Crystal record: NbMoRuPt (Pmmm)

The starting structure is a calculated one from the Alexandria database (agm005213887).

How was it computed?
r2SCAN: meta-GGA DFT (our DFT code), gave the structure
PBEsol: plane-wave DFT (our DFT code), relaxed for itself

Computing times, on virtual CPUs of a shared Intel Xeon server
Method | k-points | One run
r2SCAN (our DFT code) | 10×10×10 | 1.7 min on 1 CPU
PBEsol (our DFT code) | 10×10×10 | 77 s on 1 CPU
r2SCAN+SOC (our DFT code) | 10×10×10 | 2.3 min on 2 CPUs
OFR2 (VASP) | 10×10×10 | not given
HSE06 (our DFT code) | 8×8×8 | 70 s on 4 CPUs
HSE12s+SOC (our DFT code) | 8×8×8 | 3.4 min on 12 CPUs
One run is the wall time to compute the 4-atom cell from scratch, at fixed geometry with those k-points, plus any analysis of its bands, orbitals and charges, which differs between methods.

The plasma energy is the unscreened one, from the bands' slopes on the Fermi surface, which was sampled on a fine grid of its own, and not on the k-mesh. It is not the plasmon's energy, which is shifted by transitions between bands. Among metals that have been measured, Drude fits to optical data mostly come within 10% of such values for simple and noble metals. They are up to about 40% lower for transition metals and their compounds, and lower still for strongly correlated ones. The mean over directions is a root mean square. Spin-orbit coupling can matter with Pt: in tests on metals with 5d elements, it lowered the plasma energy by 5% typically and 17% at most. The resistivity is only the part that phonons cause in a perfect, ordered crystal, by the Boltzmann equation with harmonic phonons and no thermal expansion. In tests, half of 74 compounds measured 1.1 to 2 times r2SCAN's value, or 1.2 to 2.1 times PBEsol's, in part from their defects. A quarter measured more, carbides often several times as much, and a few about a third less than was computed. Spin-orbit coupling is left out, and can matter with Pt: in tests with Ta, W, Re, Ir and Pt, leaving it out put the resistivity 4 to 36% low. The mean over directions is the inverse of the mean conductivity, and is near a polycrystal's value.

What does the calculation predict?
Property | Method and value
Formation energy (eV/atom) | r2SCAN gives −0.351, PBEsol gives −0.335
Volume per atom (Å³) | r2SCAN gives 15.34, PBEsol gives 15.07
Resistivity from phonons at 300 K (mean over directions), in μΩ cm | r2SCAN gives 11.7, PBEsol gives 10.5
Drude plasma energy (mean over directions), in eV | r2SCAN gives 7.24, PBEsol gives 7.24

It has no band gap in r2SCAN. It has none in HSE06 or HSE12s+SOC either.

What is known of its stability?
At 0 K, r2SCAN finds no imaginary vibration in a supercell of 108 atoms.

Where are the atoms?
{"space_group": "Pmmm (No. 47)", "abc_angstrom": [3.909, 3.952, 3.972], "angles": [90, 90, 90], "sites": [["Nb", "1a", 0, 0, 0], ["Mo", "1g", 0, 0.5, 0.5], ["Ru", "1d", 0.5, 0, 0.5], ["Pt", "1f", 0.5, 0.5, 0]]}